Triclinic Ag4Ge2S2Te3Se from first principles

Ag4Ge2S2Te3Se was modelled from Ag2SnSSe2 (Cmc21) by replacing 75% of the Se by Te in an ordered pattern, then replacing Sn by Ge.

Method
The geometry is from PBEsol (420 eV cutoff). Values from the machine-learned potential PET-OMat-S, r2SCAN and the hybrid HSE06 follow a separate relaxation.

Computing times, on virtual CPUs of a shared AMD EPYC server
Method | k-points | One run
PBEsol | 5×5×4 | 3.1 min on 1 CPU
r2SCAN | 5×5×4 | 74 s on 2 CPUs
HSE06 | 5×5×4 | 98 s on 8 CPUs
HISS | 5×5×4 | 1.7 min on 8 CPUs
PET-OMat-S | n/a | under 1 s on 1 CPU
One run is the wall time to compute the 12-atom cell from scratch, at fixed geometry with those k-points, plus any analysis of its bands, orbitals and charges, which differs between methods.

Spin-orbit coupling is left out of the properties listed below, though the crystal holds Te. The formation energy's elemental references include the S8 molecule.

Structure
The crystal is triclinic (P1). Its primitive cell in extended XYZ format, in Å:
12
Lattice="6.3788 -3.5944 -0.0069 6.41 3.6487 -0.0055 -0.0069 0.0014 6.761" pbc="T T T"
S 6.433 1.031 1.037
S 6.421 -1.013 4.424
Te 8.483 2.372 4.161
Te 4.314 -2.276 0.78
Te 4.241 2.274 4.127
Se 8.447 -2.206 0.685
Ag 8.238 2.488 0.115
Ag 4.558 -2.336 3.488
Ag 4.544 2.318 0.067
Ag 8.162 -2.322 3.241
Ge 6.395 1.091 3.452
Ge 6.471 -1.089 0.075

Stability
At 0 K, PBEsol finds no imaginary vibration at the zone centre.

Properties
Property | PBEsol | PET-OMat-S | r2SCAN | HSE06
Band gap (eV) | 0.00 | n/a | 0.29 | n/a
Formation energy (eV/atom) | −0.087 | −0.129 | −0.158 | −0.197
Volume per atom (Å³) | 26.09 | 27.79 | 27.04 | 27.31
Bulk modulus (GPa) | n/a | 40 | 46 | n/a
Shear modulus (GPa) | n/a | 12 | 13 | n/a
Debye temperature from elasticity (K) | n/a | 163 | 170 | n/a
Highest TO phonon at Γ (cm⁻¹) | 310 | 300 | 318 | n/a

It has no band gap in PBEsol.